AgGaSO (Pc)

AgGaSO was built from AgGaS2 (I-42d) by replacing 50% of the S by O in an ordered pattern, then rearranging the O and S atoms into a pattern of space group P1.

We optimised the atoms and lattice with plane-wave r2SCAN in VASP, keeping the symmetry. We then ran G0W0@r2SCAN (VASP) on the result.

Computing times, on virtual CPUs of a shared Intel Xeon server
Method | k-points | One run
r2SCAN (VASP) | 4×4×3 | 3.7 min on 4 CPUs
r2SCAN+D4 (VASP) | 4×4×3 | 11 min on 2 CPUs
TASK (VASP) | 4×4×3 | 24 min on 2 CPUs
B1WC (VASP) | 3×3×2 | 6.2 min on 16 CPUs
HSE06 (VASP) | 3×3×2 | 7.1 min on 16 CPUs
G0W0@r2SCAN (VASP) | 3×3×2 | 65 min on 16 CPUs
evGW@r2SCAN (VASP) | 2×2×2 | 44 min on 16 CPUs
One run is the wall time to compute the 16-atom cell from scratch, at fixed geometry with those k-points, plus any analysis of its bands, orbitals and charges, which differs between methods.

The G0W0@r2SCAN gap is rough, as its basis and k-mesh aren't fully converged. The formation energy's elemental references include the S8 molecule. Optical values are for the mean permittivity over polarisations, from direct transitions, broadened by 0.1 eV or more, and lack excitons, local fields and phonons. They have a k-mesh of their own (6×6×4), which can leave them a few per cent off. For G0W0@r2SCAN they come from the transitions of r2SCAN, all moved by the difference between the direct gaps, which can jump by a few tenths of an eV where that gap changes its k-point or its bands. The onset of absorption is not the band gap. In tests on known crystals, it was typically 23% too low in PBEsol and 8% too low in r2SCAN.

{"space_group": "Pc (No. 7)", "abc_angstrom": [6.092, 7.669, 5.955], "angles": [90, 98.64, 90], "sites": [["O", "2a", 0.6644, 0.1533, 0.9309], ["S", "2a", 0.1632, 0.6617, 0.4013], ["O", "2a", 0.0515, 0.0655, 0.3095], ["S", "2a", 0.6281, 0.3726, 0.4001], ["Ga", "2a", 0.964, 0.1044, 0.0004], ["Ga", "2a", 0.5332, 0.3544, 0.0174], ["Ag", "2a", 0.4398, 0.0894, 0.4631], ["Ag", "2a", 0.0558, 0.3509, 0.4773]]}

Band gap (eV): r2SCAN gives 0.80, G0W0@r2SCAN gives 1.61
Formation energy (eV/atom): r2SCAN gives −0.962
Volume per atom (Å³): r2SCAN gives 17.19
Onset of strong absorption (10 per μm), in eV: r2SCAN gives 2.55, G0W0@r2SCAN gives 3.30

In r2SCAN the gap is indirect; the valence edge is mainly Ag d and S p. evGW@r2SCAN tends to overestimate gaps. The self-consistent evGW@r2SCAN in the program VASP gives a band gap of 1.88 eV. Local-orbital PBEsol in the program SIESTA disagrees on the band gap, giving 0.39 eV.

At 0 K, the machine-learned potential SevenNet-0 finds no imaginary vibration in a supercell of 64 atoms. In r2SCAN another ordering, of space group C2, lies 17 meV/atom lower.